Relaxed structures: YLuBi2O8

In YLuBi2O8, a fraction x of the Bi atoms was replaced by Sb. Every composition used one cell of 12 atoms with 2 of these sites, and the atoms and the lattice relaxed.

YLuBi2O8 (C2), relaxed in HSE06:
{"group": "C2", "cell": {"a": 7.204, "b": 11.064, "c": 5.2, "beta": 131.75}, "sites": [["Bi", "2a", 0, 0.6061, 0], ["Bi", "2b", 0, 0.3943, 0.5], ["Lu", "2b", 0, 0.8651, 0.5], ["O", "4c", 0.1754, 0.7172, 0.9166], ["O", "4c", 0.18, 0.2841, 0.4227], ["O", "4c", 0.2482, 0.5281, 0.4772], ["O", "4c", 0.249, 0.4706, 0.9808], ["Y", "2a", 0, 0.1344, 0]]}

YLuBi2O8 (C2), relaxed in PBEsol:
{"group": "C2", "cell": {"a": 7.172, "b": 10.983, "c": 5.213, "beta": 131.42}, "sites": [["Bi", "2a", 0, 0.6057, 0], ["Bi", "2b", 0, 0.3946, 0.5], ["Lu", "2b", 0, 0.8655, 0.5], ["O", "4c", 0.1788, 0.7217, 0.9192], ["O", "4c", 0.1852, 0.2801, 0.4276], ["O", "4c", 0.2495, 0.9725, 0.0075], ["O", "4c", 0.2499, 0.0257, 0.5119], ["Y", "2a", 0, 0.1342, 0]]}

YLuBi2O8 (C2), relaxed in r2SCAN:
{"group": "C2", "cell": {"a": 7.19, "b": 11.043, "c": 5.219, "beta": 131.4}, "sites": [["Bi", "2a", 0, 0.3954, 0], ["Bi", "2b", 0, 0.605, 0.5], ["Lu", "2a", 0, 0.865, 0], ["O", "4c", 0.1753, 0.7195, 0.416], ["O", "4c", 0.182, 0.2824, 0.9246], ["O", "4c", 0.2488, 0.5269, 0.9845], ["O", "4c", 0.2495, 0.4712, 0.4892], ["Y", "2b", 0, 0.1345, 0.5]]}

YLuBiSbO8 (C2), relaxed in PBEsol:
{"group": "C2", "cell": {"a": 7.032, "b": 10.909, "c": 5.128, "beta": 130.42}, "sites": [["Bi", "2b", 0, 0.3985, 0.5], ["Lu", "2b", 0, 0.8614, 0.5], ["O", "4c", 0.1664, 0.7152, 0.923], ["O", "4c", 0.1768, 0.2826, 0.4117], ["O", "4c", 0.2408, 0.5318, 0.4769], ["O", "4c", 0.2453, 0.4731, 0.9981], ["Sb", "2a", 0, 0.5986, 0], ["Y", "2a", 0, 0.1361, 0]]}

YLuBiSbO8 (C2), relaxed in r2SCAN:
{"group": "C2", "cell": {"a": 7.043, "b": 10.96, "c": 5.129, "beta": 130.33}, "sites": [["Bi", "2a", 0, 0.3996, 0], ["Lu", "2a", 0, 0.8606, 0], ["O", "4c", 0.1637, 0.7132, 0.421], ["O", "4c", 0.1742, 0.2847, 0.9097], ["O", "4c", 0.2385, 0.5328, 0.974], ["O", "4c", 0.2437, 0.4722, 0.4962], ["Sb", "2b", 0, 0.5977, 0.5], ["Y", "2b", 0, 0.1364, 0.5]]}

YLuSb2O8 (C2), relaxed in PBEsol:
{"group": "C2", "cell": {"a": 6.897, "b": 10.825, "c": 5.029, "beta": 129.28}, "sites": [["Lu", "2b", 0, 0.8588, 0.5], ["O", "4c", 0.1596, 0.7133, 0.9093], ["O", "4c", 0.1656, 0.2881, 0.4176], ["O", "4c", 0.2357, 0.5306, 0.4825], ["O", "4c", 0.2369, 0.4684, 0.9862], ["Sb", "2a", 0, 0.5949, 0], ["Sb", "2b", 0, 0.4054, 0.5], ["Y", "2a", 0, 0.1402, 0]]}

YLuSb2O8 (C2), relaxed in r2SCAN:
{"group": "C2", "cell": {"a": 6.906, "b": 10.868, "c": 5.025, "beta": 129.15}, "sites": [["Lu", "2a", 0, 0.8579, 0], ["O", "4c", 0.1574, 0.7114, 0.4083], ["O", "4c", 0.1638, 0.2901, 0.9171], ["O", "4c", 0.2329, 0.5314, 0.9805], ["O", "4c", 0.2344, 0.4676, 0.4844], ["Sb", "2a", 0, 0.4065, 0], ["Sb", "2b", 0, 0.5938, 0.5], ["Y", "2b", 0, 0.1408, 0.5]]}
